Relaxed structures: Sc2Ge2Te5

Biaxial strain was applied to Sc2Ge2Te5 in the (0001) plane. Positive strain is tensile. Indices refer to the conventional cell of the ordered crystal (P-3m1). The atoms and the rest of the lattice relaxed, so that the only stress is the imposed one.

Sc2Ge2Te5 (P-3m1), -2.4% biaxial strain in the (0001) plane, relaxed in rev-vdW-DF2 (VASP):
{"group": "P-3m1", "cell": {"a": 4.069, "c": 17.349}, "sites": [["Ge", "2d", "1/3", "2/3", 0.8981], ["Sc", "2c", 0, 0, 0.3171], ["Te", "1a", 0, 0, 0], ["Te", "2d", "1/3", "2/3", 0.2059], ["Te", "2d", "1/3", "2/3", 0.5925]]}

Sc2Ge2Te5 (P-3m1), -1.2% biaxial strain in the (0001) plane, relaxed in rev-vdW-DF2 (VASP):
{"group": "P-3m1", "cell": {"a": 4.119, "c": 17.205}, "sites": [["Ge", "2d", "1/3", "2/3", 0.8984], ["Sc", "2c", 0, 0, 0.3169], ["Te", "1a", 0, 0, 0], ["Te", "2d", "1/3", "2/3", 0.2057], ["Te", "2d", "1/3", "2/3", 0.5935]]}

Sc2Ge2Te5 (P-3m1), +1.2% biaxial strain in the (0001) plane, relaxed in rev-vdW-DF2 (VASP):
{"group": "P-3m1", "cell": {"a": 4.219, "c": 16.915}, "sites": [["Ge", "2d", "1/3", "2/3", 0.899], ["Sc", "2c", 0, 0, 0.3166], ["Te", "1a", 0, 0, 0], ["Te", "2d", "1/3", "2/3", 0.2053], ["Te", "2d", "1/3", "2/3", 0.5957]]}

Sc2Ge2Te5 (P-3m1), +2.4% biaxial strain in the (0001) plane, relaxed in rev-vdW-DF2 (VASP):
{"group": "P-3m1", "cell": {"a": 4.269, "c": 16.765}, "sites": [["Ge", "2d", "1/3", "2/3", 0.8992], ["Sc", "2c", 0, 0, 0.3166], ["Te", "1a", 0, 0, 0], ["Te", "2d", "1/3", "2/3", 0.2053], ["Te", "2d", "1/3", "2/3", 0.5967]]}

Sc2Ge2Te5 (P-3m1), +2.4% biaxial strain in the (0001) plane, other dimensions held, relaxed in rev-vdW-DF2 (VASP):
{"group": "P-3m1", "cell": {"a": 4.269, "c": 17.063}, "sites": [["Ge", "2d", "1/3", "2/3", 0.8999], ["Sc", "2c", 0, 0, 0.314], ["Te", "1a", 0, 0, 0], ["Te", "2d", "1/3", "2/3", 0.2035], ["Te", "2d", "1/3", "2/3", 0.6004]]}
